Relaxed structures: Al2PN

In Al2PN, one P atom in 9 (site 1 of 2) was replaced by C or O. All runs used one cell of 36 atoms, in which the atoms and the lattice relaxed.

Al2PN (Cm), relaxed in r2SCAN (VASP):
{"group": "Cm", "cell": {"a": 6.056, "b": 10.361, "c": 5.588, "beta": 90.14}, "sites": [["Al", "2a", 0.2813, 0, 0.4648], ["Al", "2a", 0.4529, 0.5, 0.0341], ["Al", "4b", 0.0311, 0.3072, 0.9596], ["Al", "4b", 0.3524, 0.3561, 0.5392], ["N", "2a", 0.4791, 0.5, 0.3832], ["N", "4b", 0.3425, 0.3421, 0.8809], ["P", "2a", 0.3221, 0, 0.8831], ["P", "4b", 0.0064, 0.3266, 0.3776]]}

C substituting for P (site 1 of 2) in Al2PN (Cm), 1 in 9, relaxed in r2SCAN (VASP):
36
Lattice="-5.134 -2.993 5.5692 -5.134 2.993 -5.5692 0 -5.9733 -5.562" pbc="T T T"
P -3.505 -3.921 -9.062
P -5.113 -0.979 -9.023
N -6.845 -4.051 -8.925
P -1.711 -5.06 -6.246
N -8.473 -4.891 -6.226
N -5.218 -4.891 -6.226
C -6.845 -2.087 -6.192
N -3.373 -1.949 -6.244
N -5.263 1.009 -6.223
Al -5.129 -0.98 -5.872
Al -3.672 -3.806 -5.797
Al -6.845 -4.006 -5.471
P -5.052 -6.914 -3.492
N -6.845 -4.052 -3.467
P -3.443 -3.972 -3.454
N -1.711 -1.128 -3.458
P -8.649 -0.944 -3.495
P -5.042 -0.944 -3.495
Al -6.845 -2.256 -2.969
Al -1.711 -5.282 -2.59
Al -8.315 -4.83 -2.571
Al -5.375 -4.83 -2.571
Al -3.176 -1.883 -2.546
Al -5.363 1.122 -2.548
N -5.184 -4.942 -0.675
N -3.293 -1.984 -0.654
P -6.845 -2.052 -0.64
Al -3.428 -3.973 -0.302
Al -4.884 -6.799 -0.228
Al -8.842 -0.821 -0.243
Al -4.849 -0.821 -0.243
Al -6.845 -4.278 0.173
Al -1.711 -1.264 0.236
Al -6.845 -2.302 2.555
Al -5.381 -4.876 3.023
Al -3.194 -1.871 3.021

C substituting for P (site 1 of 2) in Al2PN (Cm), 1 in 9, relaxed in PBEsol (VASP):
36
Lattice="-5.1337 -2.9996 5.5676 -5.1337 2.9996 -5.5676 0 -5.974 -5.5538" pbc="T T T"
P -3.508 -3.91 -9.052
P -5.122 -0.98 -9.028
N -6.845 -4.051 -8.919
P -1.711 -5.067 -6.244
N -8.467 -4.888 -6.209
N -5.223 -4.888 -6.209
C -6.845 -2.084 -6.176
N -3.374 -1.938 -6.234
N -5.265 1.007 -6.211
Al -5.128 -0.976 -5.876
Al -3.676 -3.8 -5.808
Al -6.845 -4.005 -5.456
P -5.048 -6.909 -3.485
N -6.845 -4.052 -3.466
P -3.435 -3.98 -3.46
N -1.711 -1.137 -3.461
P -8.655 -0.941 -3.49
P -5.035 -0.941 -3.49
Al -6.845 -2.252 -2.962
Al -1.711 -5.293 -2.581
Al -8.314 -4.822 -2.562
Al -5.376 -4.822 -2.562
Al -3.171 -1.887 -2.537
Al -5.364 1.124 -2.541
N -5.182 -4.938 -0.666
P -6.845 -2.051 -0.62
N -3.291 -1.992 -0.643
Al -3.428 -3.976 -0.308
Al -8.852 -0.814 -0.253
Al -4.837 -0.814 -0.253
Al -4.881 -6.799 -0.24
Al -6.845 -4.292 0.18
Al -1.711 -1.274 0.248
Al -6.845 -2.31 2.531
Al -5.385 -4.887 3.031
Al -3.192 -1.875 3.026
